Relaxed structures: Nb

In pure Nb, one Nb atom in 32 was replaced by Sc, V or Ta. All runs used one cell of 32 atoms, in which the atoms and the lattice relaxed.

Sc substituting for Nb in Nb (Im-3m), 1 in 32, relaxed in PBE (Quantum ESPRESSO):
{"group": "Fm-3m", "cell": {"a": 13.26}, "sites": [["Nb", "4b", 0, 0, 0.5], ["Nb", "8c", 0.25, 0.25, 0.25], ["Nb", "24d", 0, 0.25, 0.25], ["Nb", "24e", 0, 0, 0.2484], ["Nb", "32f", 0.1244, 0.1244, 0.3756], ["Nb", "32f", 0.1275, 0.1275, 0.1275], ["Sc", "4a", 0, 0, 0]]}
